Relaxed structures: Hg3SSeTe

In Hg3SSeTe, every Hg atom was replaced by Mg, Zn or Cd. Each began in the structure of Hg3SSeTe, and the atoms and the lattice relaxed within its symmetry.

Hg3SSeTe (P3m1), relaxed in PBE (VASP):
{"group": "P3m1", "cell": {"a": 4.464, "c": 10.953}, "sites": [["Hg", "1a", 0, 0, 0.0192], ["Hg", "1b", "1/3", "2/3", 0.3253], ["Hg", "1c", "2/3", "1/3", 0.6525], ["S", "1b", "1/3", "2/3", 0.0881], ["Se", "1c", "2/3", "1/3", 0.4077], ["Te", "1a", 0, 0, 0.7572]]}

Hg3SSeTe (P3m1), relaxed in r2SCAN (GPAW):
{"group": "P3m1", "cell": {"a": 4.416, "c": 10.832}, "sites": [["Hg", "1a", 0, 0, 0.0197], ["Hg", "1b", "1/3", "2/3", 0.3257], ["Hg", "1c", "2/3", "1/3", 0.6525], ["S", "1b", "1/3", "2/3", 0.0876], ["Se", "1c", "2/3", "1/3", 0.4071], ["Te", "1a", 0, 0, 0.7574]]}

Hg3SSeTe (P3m1), relaxed in PBE+D3 (CP2K):
{"group": "P3m1", "cell": {"a": 4.397, "c": 10.811}, "sites": [["Hg", "1a", 0, 0, 0.0224], ["Hg", "1b", "1/3", "2/3", 0.3249], ["Hg", "1c", "2/3", "1/3", 0.6503], ["S", "1b", "1/3", "2/3", 0.0874], ["Se", "1c", "2/3", "1/3", 0.4061], ["Te", "1a", 0, 0, 0.759]]}

Mg3SSeTe (P3m1), relaxed in PBE (VASP):
{"group": "P3m1", "cell": {"a": 4.277, "c": 10.548}, "sites": [["Mg", "1a", 0, 0, 0.0254], ["Mg", "1b", "1/3", "2/3", 0.3232], ["Mg", "1c", "2/3", "1/3", 0.649], ["S", "1b", "1/3", "2/3", 0.0898], ["Se", "1c", "2/3", "1/3", 0.4032], ["Te", "1a", 0, 0, 0.7595]]}

Zn3SSeTe (P3m1), relaxed in PBE (VASP):
{"group": "P3m1", "cell": {"a": 4.099, "c": 10.039}, "sites": [["S", "1b", "1/3", "2/3", 0.0895], ["Se", "1c", "2/3", "1/3", 0.4059], ["Te", "1a", 0, 0, 0.7565], ["Zn", "1a", 0, 0, 0.0219], ["Zn", "1b", "1/3", "2/3", 0.3247], ["Zn", "1c", "2/3", "1/3", 0.6515]]}

Cd3SSeTe (P3m1), relaxed in PBE (VASP) (doubtful):
{"group": "P3m1", "cell": {"a": 4.418, "c": 10.852}, "sites": [["Cd", "1a", 0, 0, 0.0214], ["Cd", "1b", "1/3", "2/3", 0.325], ["Cd", "1c", "2/3", "1/3", 0.6518], ["S", "1b", "1/3", "2/3", 0.0879], ["Se", "1c", "2/3", "1/3", 0.4059], ["Te", "1a", 0, 0, 0.7579]]}

Cd3SSeTe (P3m1), relaxed in r2SCAN (GPAW):
{"group": "P3m1", "cell": {"a": 4.369, "c": 10.714}, "sites": [["Cd", "1a", 0, 0, 0.0215], ["Cd", "1b", "1/3", "2/3", 0.3255], ["Cd", "1c", "2/3", "1/3", 0.6519], ["S", "1b", "1/3", "2/3", 0.0878], ["Se", "1c", "2/3", "1/3", 0.4055], ["Te", "1a", 0, 0, 0.7579]]}

Cd3SSeTe (P3m1), relaxed in PBE+D3 (CP2K):
{"group": "P3m1", "cell": {"a": 4.364, "c": 10.732}, "sites": [["Cd", "1a", 0, 0, 0.0231], ["Cd", "1b", "1/3", "2/3", 0.325], ["Cd", "1c", "2/3", "1/3", 0.6502], ["S", "1b", "1/3", "2/3", 0.0877], ["Se", "1c", "2/3", "1/3", 0.4049], ["Te", "1a", 0, 0, 0.7591]]}

Cd3SSeTe (P3m1), held on the lattice of Hg3SSeTe, relaxed in PBE (VASP):
{"group": "P3m1", "cell": {"a": 4.464, "c": 10.953}, "sites": [["Cd", "1a", 0, 0, 0.0211], ["Cd", "1b", "1/3", "2/3", 0.3251], ["Cd", "1c", "2/3", "1/3", 0.6521], ["S", "1b", "1/3", "2/3", 0.0884], ["Se", "1c", "2/3", "1/3", 0.4061], ["Te", "1a", 0, 0, 0.7572]]}
